Relaxed structures: Ti2MoMn3

Films of Ti2MoMn3 with (110) faces were cut to different thicknesses. Each has the bulk's composition, and bare surfaces. The in-plane lattice was held at the bulk's, and all atoms relaxed.

Ti2MoMn3 (P4/mmm), spin-polarized, relaxed in r2SCAN:
{"group": "P4/mmm", "cell": {"a": 2.969, "c": 8.947}, "sites": [["Mn", "1d", 0.5, 0.5, 0.5], ["Mn", "2h", 0.5, 0.5, 0.1616], ["Mo", "1a", 0, 0, 0], ["Ti", "2g", 0, 0, 0.3332]]}

The (110) surface of Ti2MoMn3 (P4/mmm), 4.2 Å film, spin-polarized, relaxed in PBEsol:
12
Lattice="8.8336 0 0 0 4.1617 0 0 0 15.0809" pbc="T T F"
Ti 2.907 2.081 6.423
Ti 5.927 2.081 6.423
Mo 0 2.081 6.471
Mn 1.405 0 6.712
Mn 4.417 0 6.745
Mn 7.429 0 6.712
Mn 4.417 2.081 8.336
Mn 1.405 2.081 8.368
Mn 7.429 2.081 8.368
Mo 0 0 8.61
Ti 2.907 0 8.658
Ti 5.927 0 8.658

The (110) surface of Ti2MoMn3 (P4/mmm), 4.2 Å film, spin-polarized, relaxed in r2SCAN (doubtful):
12
Lattice="8.947 0 0 0 4.1985 0 0 0 15.0809" pbc="T T F"
Ti 2.997 2.099 6.244
Ti 5.95 2.099 6.244
Mo 0 2.099 6.383
Mn 1.458 0 6.645
Mn 4.473 0 6.638
Mn 7.489 0 6.645
Mn 1.458 2.099 8.436
Mn 4.473 2.099 8.443
Mn 7.489 2.099 8.436
Mo 0 0 8.698
Ti 2.997 0 8.837
Ti 5.95 0 8.837

The (110) surface of Ti2MoMn3 (P4/mmm), 6.2 Å film, spin-polarized, relaxed in PBEsol:
18
Lattice="8.8336 0 0 0 4.1617 0 0 0 17.1617" pbc="T T F"
Ti 2.934 2.081 6.423
Ti 5.9 2.081 6.423
Mo 0 2.081 6.487
Mn 1.418 0 6.619
Mn 4.417 0 6.578
Mn 7.416 0 6.619
Mo 0 0 8.581
Ti 2.96 0 8.581
Ti 5.873 0 8.581
Mn 1.44 2.081 8.581
Mn 4.417 2.081 8.581
Mn 7.394 2.081 8.581
Mn 1.418 0 10.543
Mn 7.416 0 10.543
Mn 4.417 0 10.584
Mo 0 2.081 10.674
Ti 2.934 2.081 10.739
Ti 5.9 2.081 10.739

The (110) surface of Ti2MoMn3 (P4/mmm), 6.2 Å film, spin-polarized, relaxed in r2SCAN (doubtful):
18
Lattice="8.947 0 0 0 4.1985 0 0 0 17.1617" pbc="T T F"
Ti 3.008 2.099 6.275
Ti 5.939 2.099 6.275
Mo 0 2.099 6.426
Mn 1.453 0 6.495
Mn 4.473 0 6.493
Mn 7.494 0 6.495
Mo 0 0 8.581
Ti 3.02 0 8.581
Ti 5.927 0 8.581
Mn 1.514 2.099 8.581
Mn 4.473 2.099 8.581
Mn 7.433 2.099 8.581
Mn 1.453 0 10.666
Mn 4.473 0 10.669
Mn 7.494 0 10.666
Mo 0 2.099 10.736
Ti 3.008 2.099 10.887
Ti 5.939 2.099 10.887

The (110) surface of Ti2MoMn3 (P4/mmm), 8.3 Å film, spin-polarized, relaxed in PBEsol:
24
Lattice="8.8336 0 0 0 4.1617 0 0 0 19.2426" pbc="T T F"
Mo 0 2.081 6.491
Ti 2.929 2.081 6.452
Ti 5.905 2.081 6.452
Mn 1.41 0 6.623
Mn 4.417 0 6.574
Mn 7.424 0 6.623
Mn 4.417 2.081 8.534
Mo 0 0 8.587
Ti 2.972 0 8.588
Ti 5.862 0 8.588
Mn 1.445 2.081 8.556
Mn 7.389 2.081 8.556
Mn 1.445 0 10.686
Mn 4.417 0 10.709
Mn 7.389 0 10.686
Mo 0 2.081 10.656
Ti 2.972 2.081 10.654
Ti 5.862 2.081 10.654
Mn 1.41 2.081 12.62
Mn 7.424 2.081 12.62
Mn 4.417 2.081 12.669
Mo 0 0 12.752
Ti 2.929 0 12.79
Ti 5.905 0 12.79

The (110) surface of Ti2MoMn3 (P4/mmm), 8.3 Å film, spin-polarized, relaxed in r2SCAN (doubtful):
24
Lattice="8.947 0 0 0 4.1985 0 0 0 19.2426" pbc="T T F"
Ti 3.014 2.099 6.206
Ti 5.933 2.099 6.206
Mn 4.473 0 6.418
Mo 0 2.099 6.382
Mn 1.43 0 6.468
Mn 7.517 0 6.468
Mn 1.506 2.099 8.463
Mn 4.473 2.099 8.478
Mn 7.441 2.099 8.463
Mo 0 0 8.61
Ti 3.016 0 8.559
Ti 5.931 0 8.559
Mo 0 2.099 10.632
Ti 3.016 2.099 10.684
Ti 5.931 2.099 10.684
Mn 1.506 0 10.779
Mn 4.473 0 10.765
Mn 7.441 0 10.779
Mn 1.43 2.099 12.775
Mn 4.473 2.099 12.824
Mn 7.517 2.099 12.775
Mo 0 0 12.86
Ti 3.014 0 13.036
Ti 5.933 0 13.036
